Relaxed structures: Hf3ZrN4

The amount of C in Hf3ZrN4 was varied, by putting it in place of one N atom (next to 6 Hf) in cells of 32, 16 and 8 atoms. In each cell the atoms and the lattice relaxed.

C substituting for N (next to 6 Hf) in Hf3ZrN4 (Pm-3m), 6.25% C, relaxed in PBE (VASP):
{"group": "Im-3m", "cell": {"a": 9.115}, "sites": [["C", "2a", 0, 0, 0], ["Hf", "12d", 0, 0.25, 0.5], ["Hf", "12e", 0, 0, 0.2479], ["N", "6b", 0, 0, 0.5], ["N", "24h", 0, 0.2507, 0.2507], ["Zr", "8c", 0.25, 0.25, 0.25]]}

C substituting for N (next to 6 Hf) in Hf3ZrN4 (Pm-3m), 12.5% C, relaxed in PBE (VASP):
{"group": "Fm-3m", "cell": {"a": 9.131}, "sites": [["C", "4b", 0, 0, 0.5], ["Hf", "24e", 0, 0, 0.2524], ["N", "4a", 0, 0, 0], ["N", "24d", 0, 0.25, 0.25], ["Zr", "8c", 0.25, 0.25, 0.25]]}

C substituting for N (next to 6 Hf) in Hf3ZrN4 (Pm-3m), 25% C, relaxed in PBE (VASP):
{"group": "Pm-3m", "cell": {"a": 4.578}, "sites": [["C", "1a", 0, 0, 0], ["Hf", "3d", 0, 0, 0.5], ["N", "3c", 0, 0.5, 0.5], ["Zr", "1b", 0.5, 0.5, 0.5]]}
